Relaxed structures: In2PAs

The P and As atoms of In2PAs were arranged in different patterns on the sites that they share. All patterns used one cell of 16 atoms with 8 of these sites, and the atoms and the lattice relaxed.

In2PAs (P-3m1), P-3m1 order with 12% unlike pairs, relaxed in r2SCAN (VASP):
{"group": "P-3m1", "cell": {"a": 3.926, "c": 26.601}, "sites": [["As", "2d", "1/3", "2/3", 0.3085], ["As", "2d", "1/3", "2/3", 0.5639], ["In", "1a", 0, 0, 0], ["In", "1b", 0, 0, 0.5], ["In", "2c", 0, 0, 0.1207], ["In", "2c", 0, 0, 0.2419], ["In", "2c", 0, 0, 0.3712], ["P", "2d", "1/3", "2/3", 0.0612], ["P", "2d", "1/3", "2/3", 0.8164]]}

In2PAs (P-3m1), P-3m1 order with 12% unlike pairs, relaxed in PBEsol (VASP):
{"group": "P-3m1", "cell": {"a": 3.883, "c": 26.725}, "sites": [["As", "2d", "1/3", "2/3", 0.3076], ["As", "2d", "1/3", "2/3", 0.5642], ["In", "1a", 0, 0, 0], ["In", "1b", 0, 0, 0.5], ["In", "2c", 0, 0, 0.1207], ["In", "2c", 0, 0, 0.2413], ["In", "2c", 0, 0, 0.3709], ["P", "2d", "1/3", "2/3", 0.0608], ["P", "2d", "1/3", "2/3", 0.8173]]}

In2PAs (P-6m2), relaxed in PBEsol (VASP):
{"group": "P-6m2", "cell": {"a": 3.877, "c": 6.7}, "sites": [["As", "1c", "1/3", "2/3", 0], ["In", "2g", 0, 0, 0.2597], ["P", "1f", "2/3", "1/3", 0.5]]}

In2PAs (P3m1), relaxed in r2SCAN (VASP):
{"group": "P3m1", "cell": {"a": 3.924, "c": 26.649}, "sites": [["As", "1a", 0, 0, 0.4335], ["As", "1a", 0, 0, 0.6839], ["As", "1a", 0, 0, 0.9339], ["As", "1c", "2/3", "1/3", 0.3063], ["In", "1b", "1/3", "2/3", 0.1199], ["In", "1b", "1/3", "2/3", 0.2406], ["In", "1b", "1/3", "2/3", 0.3697], ["In", "1b", "1/3", "2/3", 0.4985], ["In", "1b", "1/3", "2/3", 0.6195], ["In", "1b", "1/3", "2/3", 0.7486], ["In", "1b", "1/3", "2/3", 0.8697], ["In", "1b", "1/3", "2/3", 0.9991], ["P", "1a", 0, 0, 0.1814], ["P", "1c", "2/3", "1/3", 0.0588], ["P", "1c", "2/3", "1/3", 0.5586], ["P", "1c", "2/3", "1/3", 0.809]]}

In2PAs (P3m1), relaxed in PBEsol (VASP):
{"group": "P3m1", "cell": {"a": 3.88, "c": 26.767}, "sites": [["As", "1a", 0, 0, 0.4336], ["As", "1a", 0, 0, 0.6841], ["As", "1a", 0, 0, 0.9342], ["As", "1c", "2/3", "1/3", 0.3059], ["In", "1b", "1/3", "2/3", 0.1197], ["In", "1b", "1/3", "2/3", 0.2399], ["In", "1b", "1/3", "2/3", 0.3696], ["In", "1b", "1/3", "2/3", 0.4991], ["In", "1b", "1/3", "2/3", 0.6193], ["In", "1b", "1/3", "2/3", 0.7491], ["In", "1b", "1/3", "2/3", 0.8694], ["In", "1b", "1/3", "2/3", 0.9995], ["P", "1a", 0, 0, 0.181], ["P", "1c", "2/3", "1/3", 0.0587], ["P", "1c", "2/3", "1/3", 0.5589], ["P", "1c", "2/3", "1/3", 0.8092]]}

In2PAs (P-3m1), P-3m1 order with 25% unlike pairs, relaxed in r2SCAN (VASP):
{"group": "P-3m1", "cell": {"a": 3.924, "c": 13.313}, "sites": [["As", "2d", "1/3", "2/3", 0.1271], ["In", "1a", 0, 0, 0], ["In", "1b", 0, 0, 0.5], ["In", "2c", 0, 0, 0.2584], ["P", "2d", "1/3", "2/3", 0.6228]]}

In2PAs (P-3m1), P-3m1 order with 25% unlike pairs, relaxed in PBEsol (VASP):
{"group": "P-3m1", "cell": {"a": 3.883, "c": 13.373}, "sites": [["As", "2d", "1/3", "2/3", 0.3724], ["In", "1a", 0, 0, 0], ["In", "1b", 0, 0, 0.5], ["In", "2c", 0, 0, 0.2404], ["P", "2d", "1/3", "2/3", 0.8774]]}
